Relaxed structures: CoAgCu5

In CoAgCu5, one Cu atom in 20 (next to 1 Ag, 1 Co and 10 Cu) was replaced by Fe or Pd. All runs used one cell of 28 atoms, in which the atoms and the lattice relaxed.

CoAgCu5 (P1), spin-polarized, relaxed in r2SCAN:
28
Lattice="-3.3296 -1.8333 -5.7571 0.0063 7.316 0.0019 4.9306 1.8318 -5.72" pbc="T T T"
Ag 0.786 1.828 -9.829
Ag 0.79 5.486 -9.828
Cu 2.447 3.657 -8.957
Cu 2.45 7.315 -8.956
Cu -0.087 -0.003 -8.138
Cu -0.084 3.655 -8.137
Cu 1.624 1.829 -7.338
Cu 1.627 5.487 -7.338
Cu -0.853 1.826 -6.604
Cu 3.277 3.659 -6.585
Cu -0.849 5.484 -6.603
Cu 3.281 7.317 -6.584
Cu 0.846 3.657 -5.803
Cu 0.849 7.315 -5.802
Co -1.677 -0.002 -4.992
Co 2.453 1.83 -4.974
Co -1.674 3.656 -4.991
Co 2.456 5.488 -4.973
Ag -0.014 1.829 -4.091
Ag -0.011 5.487 -4.09
Cu 1.647 3.658 -3.218
Cu 1.65 7.316 -3.218
Cu -0.887 -0.002 -2.399
Cu -0.884 3.656 -2.398
Cu 0.824 1.83 -1.6
Cu 0.827 5.488 -1.599
Cu 0.046 3.658 -0.065
Cu 0.049 7.316 -0.064

CoAgCu5 (P1), spin-polarized, relaxed in PBEsol:
28
Lattice="-3.2812 -1.8198 -5.6771 0.0005 7.2617 0.0053 4.8809 1.8116 -5.6511" pbc="T T T"
Ag 0.794 1.811 -9.705
Ag 0.794 5.442 -9.703
Cu 2.435 3.627 -8.859
Cu 2.435 7.258 -8.857
Cu -0.075 -0.006 -8.047
Cu -0.074 3.625 -8.044
Cu 1.614 1.81 -7.231
Cu 1.615 5.441 -7.228
Cu -0.844 1.808 -6.503
Cu 3.237 3.624 -6.49
Cu -0.843 5.439 -6.5
Cu 3.238 7.255 -6.487
Cu 0.841 3.625 -5.708
Cu 0.841 7.256 -5.706
Co -1.647 -0.005 -4.925
Co 2.434 1.811 -4.912
Co -1.647 3.626 -4.923
Co 2.434 5.442 -4.91
Ag -0.006 1.815 -4.041
Ag -0.005 5.446 -4.039
Cu 1.635 3.631 -3.195
Cu 1.635 7.262 -3.193
Cu -0.874 -0.001 -2.383
Cu -0.874 3.629 -2.38
Cu 0.814 1.814 -1.567
Cu 0.815 5.445 -1.564
Cu 0.041 3.629 -0.044
Cu 0.041 7.26 -0.042

Fe substituting for Cu (next to 1 Ag, 1 Co and 10 Cu) in CoAgCu5 (P1), 1 in 20, spin-polarized, relaxed in r2SCAN:
28
Lattice="-3.332 -1.8373 -5.7638 0.004 7.3194 0.0072 4.9433 1.827 -5.7291" pbc="T T T"
Ag 0.794 1.826 -9.849
Ag 0.797 5.475 -9.838
Cu 2.461 3.651 -8.97
Cu 2.458 7.309 -8.973
Cu -0.082 -0.011 -8.148
Cu -0.083 3.649 -8.142
Fe 1.635 1.821 -7.338
Cu 1.633 5.483 -7.348
Cu -0.861 1.823 -6.608
Cu 3.288 3.662 -6.594
Cu -0.852 5.482 -6.609
Cu 3.288 7.31 -6.591
Cu 0.848 3.666 -5.803
Cu 0.848 7.307 -5.8
Co -1.673 -0.006 -5.002
Co 2.462 1.828 -4.964
Co -1.675 3.656 -4.999
Co 2.459 5.489 -4.976
Ag -0.012 1.83 -4.096
Ag -0.012 5.484 -4.088
Cu 1.652 3.658 -3.218
Cu 1.654 7.315 -3.222
Cu -0.877 -0.003 -2.4
Cu -0.884 3.656 -2.397
Cu 0.826 1.828 -1.604
Cu 0.827 5.49 -1.6
Cu 0.044 3.661 -0.063
Cu 0.044 7.318 -0.06

Fe substituting for Cu (next to 1 Ag, 1 Co and 10 Cu) in CoAgCu5 (P1), 1 in 20, spin-polarized, relaxed in PBEsol (doubtful):
28
Lattice="-3.2929 -1.8225 -5.6618 0.0003 7.2897 -0.0001 4.8799 1.8227 -5.6279" pbc="T T T"
Ag 0.774 1.813 -9.675
Ag 0.773 5.48 -9.677
Cu 2.42 3.64 -8.836
Cu 2.418 7.298 -8.825
Cu -0.079 0.008 -8.009
Cu -0.079 3.634 -8.023
Cu 1.607 5.468 -7.215
Fe 1.626 1.823 -7.124
Cu -0.855 1.821 -6.48
Cu 3.242 3.678 -6.478
Cu -0.856 5.466 -6.488
Cu 3.244 7.257 -6.476
Cu -3.246 1.82 -5.701
Cu 0.822 3.677 -5.69
Cu -3.246 5.467 -5.713
Cu 0.827 7.26 -5.682
Co 2.422 1.825 -4.999
Co -1.661 -0.004 -4.907
Co -1.655 3.648 -4.907
Co 2.434 5.466 -4.876
Ag -0.003 1.819 -4.035
Ag -0.019 5.472 -4.016
Cu 1.629 3.641 -3.192
Cu 1.632 7.292 -3.185
Cu -0.887 0.007 -2.367
Cu -0.873 3.639 -2.385
Cu 0.821 1.822 -1.566
Cu 0.82 5.465 -1.561

Pd substituting for Cu (next to 1 Ag, 1 Co and 10 Cu) in CoAgCu5 (P1), 1 in 20, spin-polarized, relaxed in r2SCAN:
28
Lattice="-3.3438 -1.8325 -5.7889 0.0056 7.3133 0.0022 4.9622 1.8304 -5.7576" pbc="T T T"
Ag 0.786 1.832 -9.932
Ag 0.801 5.478 -9.884
Cu 2.486 3.672 -9.042
Cu 2.478 7.296 -9.036
Cu -0.096 -0.014 -8.187
Cu -0.095 3.665 -8.185
Pd 1.637 1.826 -7.373
Cu 1.645 5.485 -7.387
Cu -0.89 1.824 -6.629
Cu 3.316 3.687 -6.634
Cu -0.856 5.483 -6.633
Cu 3.327 7.285 -6.624
Cu 0.84 3.697 -5.811
Cu 0.837 7.27 -5.809
Co -1.688 -0.005 -5.02
Co 2.474 1.821 -4.97
Co -1.686 3.658 -5.02
Co 2.467 5.493 -5.001
Ag -0.003 1.831 -4.126
Ag -0.009 5.482 -4.098
Cu 1.665 3.657 -3.231
Cu 1.664 7.313 -3.23
Cu -0.851 0.004 -2.422
Cu -0.882 3.652 -2.423
Cu 0.83 1.826 -1.612
Cu 0.836 5.487 -1.607
Cu 0.045 3.66 -0.076
Cu 0.044 7.308 -0.07

Pd substituting for Cu (next to 1 Ag, 1 Co and 10 Cu) in CoAgCu5 (P1), 1 in 20, spin-polarized, relaxed in PBEsol:
28
Lattice="-3.2816 -1.8207 -5.7097 0.0014 7.2628 0.0056 4.9131 1.8123 -5.7017" pbc="T T T"
Ag 0.808 1.817 -9.821
Ag 0.822 5.438 -9.77
Cu 2.481 3.636 -8.953
Cu 2.473 7.248 -8.945
Cu -0.066 -0.016 -8.104
Cu -0.067 3.636 -8.101
Pd 1.631 1.808 -7.278
Cu 1.64 5.443 -7.286
Cu 3.28 3.654 -6.552
Cu -0.868 1.808 -6.536
Cu -0.838 5.44 -6.539
Cu 3.287 7.228 -6.536
Cu 0.846 3.663 -5.721
Cu 0.841 7.218 -5.716
Co -1.647 -0.01 -4.96
Co -1.649 3.63 -4.955
Co 2.459 1.804 -4.915
Co 2.449 5.451 -4.944
Ag 0.009 1.819 -4.081
Ag 0.001 5.442 -4.054
Cu 1.657 3.632 -3.215
Cu 1.653 7.262 -3.211
Cu -0.832 0.002 -2.406
Cu -0.866 3.627 -2.405
Cu 0.821 1.813 -1.583
Cu 0.826 5.448 -1.577
Cu 0.04 3.635 -0.053
Cu 0.039 7.256 -0.047
